BaAgC2 (P4/mmm)

This crystal was derived from BaAgO2 (P4/mmm) by replacing O by C.

How was it computed?
The geometry is from r2SCAN (our DFT code, 500 eV cutoff) under symmetry constraints. Values from PBEsol (our DFT code) follow a separate relaxation.

Computing times, on virtual CPUs of a shared AMD EPYC server
Method | k-points | One run
r2SCAN (our DFT code) | 8×8×10 | 25 s on 1 CPU
PBEsol (our DFT code) | 8×8×10 | 20 s on 1 CPU
LAK (VASP) | 8×8×10 | not given
OFR2 (VASP) | 8×8×10 | not given
HSE06 (our DFT code) | 7×7×8 | 46 s on 2 CPUs
HSE12s+SOC (our DFT code) | 7×7×8 | 2.7 min on 8 CPUs
One run is the wall time to compute the 4-atom cell from scratch, at fixed geometry with those k-points, plus any analysis of its bands, orbitals and charges, which differs between methods.

The cell's proportions changed by 25% as it relaxed. A machine-learned potential finds that this structure, once disturbed, distorts and gains at least 1163 meV per atom. The formation energy's elemental references include diamond-cubic C. The plasma energy is the unscreened one, from the bands' slopes on the Fermi surface, which was sampled on a fine grid of its own, and not on the k-mesh. It is not the plasmon's energy, which is shifted by transitions between bands. Among metals that have been measured, Drude fits to optical data mostly come within 10% of such values for simple and noble metals. They are up to about 40% lower for transition metals and their compounds, and lower still for strongly correlated ones. The mean over directions is a root mean square. The product ρλ of resistivity and mean free path follows from the Fermi surface alone, which was sampled on a fine grid of its own, and not on the k-mesh. It assumes one mean free path λ for all electrons, and gives neither ρ nor λ by itself. The smaller it is, the less resistivity a thin film's or wire's surfaces add. As a guide to real films it is rough: among metals that have been measured, fits to resistivity against thickness match it for some, and are larger for most, at times tenfold. The mean over directions is a harmonic one.

Where are the atoms?
The crystal is tetragonal (P4/mmm). Its primitive cell in JSON:
{"lattice_angstrom": [[4.1591, 0.0, 0.0], [0.0, 4.1591, 0.0], [0.0, 0.0, 4.457]], "species": ["C", "C", "Ag", "Ba"], "fractional": [[0.0, 0.5, 0.0], [0.5, 0.0, 0.0], [0.0, 0.0, 0.0], [0.5, 0.5, 0.5]]}

What is known of its stability?
At 0 K, PBEsol finds it unstable, with imaginary vibration at the zone centre (down to 248i cm⁻¹). In r2SCAN it is unstable against its elements.

What does the calculation predict?
Formation energy (eV/atom): r2SCAN gives 1.513, PBEsol gives 1.526
Volume per atom (Å³): r2SCAN gives 19.27, PBEsol gives 18.50
Drude plasma energy (mean over directions), in eV: r2SCAN gives 3.32, PBEsol gives 3.33
Resistivity times mean free path, ρλ (mean over directions), in 10⁻¹⁶ Ω m²: r2SCAN gives 14.1, PBEsol gives 14.2

It has no band gap in r2SCAN, and the states at the Fermi level are mainly C p. It has none in HSE06 or HSE12s+SOC either.